Relaxed structures: HfZr3C2

The amount of Ta in HfZr3C2 was varied, by putting it in place of one Hf atom in cells of 36 and 24 atoms. In each cell the atoms and the lattice relaxed.

Ta substituting for Hf in HfZr3C2 (P-3m1), 16.7% Ta, relaxed in r2SCAN (VASP):
{"group": "R3", "cell": {"a": 11.457, "c": 16.182}, "sites": [["C", "9b", 0.0002, 0.8373, 0.3318], ["C", "9b", 0.0007, 0.8335, 0.0005], ["C", "9b", 0.0011, 0.3338, 0.6668], ["C", "9b", 0.167, 0.6675, 0.3329], ["Hf", "3a", 0, 0, 0.5908], ["Hf", "3a", 0, 0, 0.925], ["Hf", "9b", 0.001, 0.6693, 0.408], ["Ta", "3a", 0, 0, 0.2625], ["Zr", "9b", 0.0006, 0.1675, 0.7456], ["Zr", "9b", 0.0015, 0.4995, 0.9201], ["Zr", "9b", 0.1653, 0.4983, 0.0797], ["Zr", "9b", 0.1659, 0.0003, 0.0807], ["Zr", "9b", 0.1661, 0.3343, 0.9205], ["Zr", "9b", 0.1664, 0.8326, 0.5873]]}

Ta substituting for Hf in HfZr3C2 (P-3m1), 16.7% Ta, relaxed in PBEsol (VASP):
{"group": "R3", "cell": {"a": 11.336, "c": 16.05}, "sites": [["C", "9b", 0.0002, 0.837, 0.9985], ["C", "9b", 0.0007, 0.8335, 0.6671], ["C", "9b", 0.0012, 0.3339, 0.3335], ["C", "9b", 0.167, 0.6676, 0.9995], ["Hf", "3a", 0, 0, 0.2567], ["Hf", "3a", 0, 0, 0.591], ["Hf", "9b", 0.0009, 0.6693, 0.0754], ["Ta", "3a", 0, 0, 0.9284], ["Zr", "9b", 0.0007, 0.1674, 0.4125], ["Zr", "9b", 0.0015, 0.4995, 0.5865], ["Zr", "9b", 0.1654, 0.4985, 0.7466], ["Zr", "9b", 0.1658, 0.0005, 0.7476], ["Zr", "9b", 0.1662, 0.3342, 0.5869], ["Zr", "9b", 0.1664, 0.8325, 0.2538]]}

Ta substituting for Hf in HfZr3C2 (P-3m1), 25% Ta, relaxed in r2SCAN (VASP):
{"group": "P3m1", "cell": {"a": 6.608, "c": 10.771}, "sites": [["C", "1b", "1/3", "2/3", 0.0006], ["C", "1b", "1/3", "2/3", 0.4984], ["C", "3d", 0.3265, 0.1633, 0.0033], ["C", "3d", 0.3327, 0.1663, 0.4992], ["Hf", "1a", 0, 0, 0.6125], ["Hf", "1c", "2/3", "1/3", 0.3871], ["Hf", "1c", "2/3", "1/3", 0.8902], ["Ta", "1a", 0, 0, 0.1069], ["Zr", "3d", 0.0014, 0.5007, 0.1212], ["Zr", "3d", 0.0016, 0.5008, 0.6184], ["Zr", "3d", 0.1662, 0.3324, 0.3782], ["Zr", "3d", 0.1676, 0.3352, 0.8811]]}

Ta substituting for Hf in HfZr3C2 (P-3m1), 25% Ta, relaxed in PBEsol (VASP):
{"group": "P3m1", "cell": {"a": 6.536, "c": 10.684}, "sites": [["C", "1b", "1/3", "2/3", 0.0005], ["C", "1b", "1/3", "2/3", 0.4982], ["C", "3d", 0.3272, 0.1636, 0.0034], ["C", "3d", 0.3327, 0.1664, 0.4991], ["Hf", "1a", 0, 0, 0.6137], ["Hf", "1c", "2/3", "1/3", 0.3857], ["Hf", "1c", "2/3", "1/3", 0.8892], ["Ta", "1a", 0, 0, 0.1081], ["Zr", "3d", 0.0014, 0.5007, 0.6188], ["Zr", "3d", 0.0015, 0.5008, 0.1219], ["Zr", "3d", 0.1662, 0.3324, 0.3777], ["Zr", "3d", 0.1674, 0.3347, 0.8807]]}
